Relaxed structures: TaNbC2

Biaxial strain was applied to TaNbC2 in the (11-20) plane. Positive strain is tensile. The atoms and the rest of the lattice relaxed, so that the only stress is the imposed one.

TaNbC2 (P-6m2), -2.4% biaxial strain in the (11-20) plane, relaxed in PBE (VASP):
{"group": "Amm2", "cell": {"a": 5.614, "b": 3.104, "c": 5.166}, "sites": [["C", "4c", 0.2491, 0, 0.6648], ["Nb", "2b", 0.5, 0, 0.0019], ["Ta", "2a", 0, 0, 0.002]]}

TaNbC2 (P-6m2), -1.2% biaxial strain in the (11-20) plane, relaxed in PBE (VASP):
{"group": "Amm2", "cell": {"a": 5.683, "b": 3.079, "c": 5.23}, "sites": [["C", "4c", 0.2491, 0, 0.6658], ["Nb", "2b", 0.5, 0, 0.0008], ["Ta", "2a", 0, 0, 0.0009]]}

TaNbC2 (P-6m2), +1.2% biaxial strain in the (11-20) plane, relaxed in PBE (VASP):
{"group": "Amm2", "cell": {"a": 5.821, "b": 3.034, "c": 5.357}, "sites": [["C", "4c", 0.2489, 0, 0.3327], ["Nb", "2b", 0.5, 0, 0.0006], ["Ta", "2a", 0, 0, 0.0006]]}

TaNbC2 (P-6m2), +2.4% biaxial strain in the (11-20) plane, relaxed in PBE (VASP):
{"group": "Amm2", "cell": {"a": 5.89, "b": 3.013, "c": 5.42}, "sites": [["C", "4c", 0.2487, 0, 0.3322], ["Nb", "2b", 0.5, 0, 0.0014], ["Ta", "2a", 0, 0, 0.001]]}

TaNbC2 (P-6m2), +2.4% biaxial strain in the (11-20) plane, other dimensions held, relaxed in PBE (VASP):
{"group": "Amm2", "cell": {"a": 5.89, "b": 3.056, "c": 5.42}, "sites": [["C", "4c", 0.2486, 0, 0.3327], ["Nb", "2b", 0.5, 0, 0.0008], ["Ta", "2a", 0, 0, 0.0005]]}
